Crystal record: ZnAl2P2I2 (C2)

The starting structure is that of ZnAl2Te4 (I-4), with Te replaced by equal parts of P and I in one ordered arrangement.

PBE: plane-wave DFT (VASP), gave the structure
HSE06@PBE: hybrid DFT (GPAW), at the PBE geometry
MACE-MPA-0: machine-learned potential, relaxed for itself

Computing times, on virtual CPUs of a shared server
Method | k-points | One run
PBE (VASP) | 5×5×6 | not given
r2SCAN (VASP) | 5×5×6 | not given
HSE06@PBE (GPAW) | 3×3×4 | 4.7 min on 2 CPUs
MACE-MPA-0 | n/a | under 1 s on 1 CPU
One run is the wall time to compute the 7-atom cell from scratch, at fixed geometry with those k-points, plus any analysis of its bands, orbitals and charges, which differs between methods.

The HSE06@PBE k-mesh misses a band edge, which was reached by a step of 0.35 eV along the PBE bands. Spin-orbit coupling is left out of the properties listed below, though the crystal holds I. The formation energy's elemental references include the I2 molecule and orthorhombic P.

{"space_group": "C2 (No. 5)", "abc_angstrom": [8.021, 11.596, 5.799], "angles": [90, 132.31, 90], "sites": [["Al", "2b", 0, 0.6994, 0.5], ["Al", "2a", 0, 0.5168, 0], ["P", "4c", 0.2404, 0.6297, 0.0044], ["Zn", "2a", 0, 0.0466, 0], ["I", "4c", 0.2414, 0.3639, 0.4887]]}

Property | Method and value
Band gap (eV) | PBE gives 1.11, HSE06@PBE gives 1.78
Formation energy (eV/atom) | PBE gives −0.363, MACE-MPA-0 gives −0.384
Volume per atom (Å³) | PBE gives 28.49, MACE-MPA-0 gives 29.60
Bulk modulus (GPa) | MACE-MPA-0 gives 20
Harmonic-mean electron mass (m_e) | PBE gives 0.457
Harmonic-mean hole mass (m_e) | PBE gives 0.74

In PBE the gap is indirect; the valence edge is mainly P p. Local-orbital PBE+D3(BJ) in the program CP2K has no result, as its relaxation didn't settle in 14 steps.

At 0 K, MACE-MPA-0 finds no imaginary vibration in a supercell of 56 atoms.